Relaxed structures: Co3NiSi8

One point defect at a time was put into Co3NiSi8: Si interstitial; Co interstitial. The perfect cell has 24 atoms. Its lattice was held, and the atoms relaxed.

A neutral Si interstitial in Co3NiSi8 (I4/mmm), 24-atom cell, relaxed in PBEsol (VASP):
25
Lattice="-2.6626 -2.6626 -5.3157 -2.6626 -2.6626 5.3157 -5.3252 5.3252 0" pbc="T T T"
Si -4.011 -1.279 -3.998
Si -6.638 1.359 -3.994
Co -5.353 -2.583 -2.675
Co -7.95 0.105 -2.577
Si -4.179 -3.964 -1.468
Si -6.465 1.411 -1.507
Si -4.112 -1.167 -1.4
Si -1.234 -1.19 -1.399
Si -6.659 -1.296 -1.318
Si -3.989 1.41 -1.343
Co -5.288 -5.281 0
Ni -7.991 -2.645 0
Si -2.675 -2.442 0
Co -5.37 0.111 0
Ni -7.96 0.68 0
Si -6.659 -1.296 1.318
Si -3.989 1.41 1.343
Si -4.112 -1.167 1.4
Si -1.234 -1.19 1.399
Si -4.179 -3.964 1.468
Si -6.465 1.411 1.507
Co -7.95 0.105 2.577
Co -5.353 -2.583 2.675
Si -4.011 -1.279 3.998
Si -6.638 1.359 3.994

A neutral Co interstitial in Co3NiSi8 (I4/mmm), 24-atom cell, relaxed in PBEsol (VASP):
{"group": "C2/m", "cell": {"a": 7.531, "b": 10.631, "c": 7.531, "beta": 90.0}, "sites": [["Co", "2d", 0, 0.5, 0.5], ["Co", "4g", 0, 0.2432, 0], ["Co", "4h", 0, 0.2598, 0.5], ["Co", "4i", 0.2466, 0.5, 0.7444], ["Ni", "4i", 0.2476, 0.5, 0.2537], ["Si", "8j", 0.0018, 0.126, 0.2528], ["Si", "8j", 0.0027, 0.3686, 0.7613], ["Si", "8j", 0.2377, 0.1311, 0.4978], ["Si", "8j", 0.2472, 0.3743, 0.998]]}
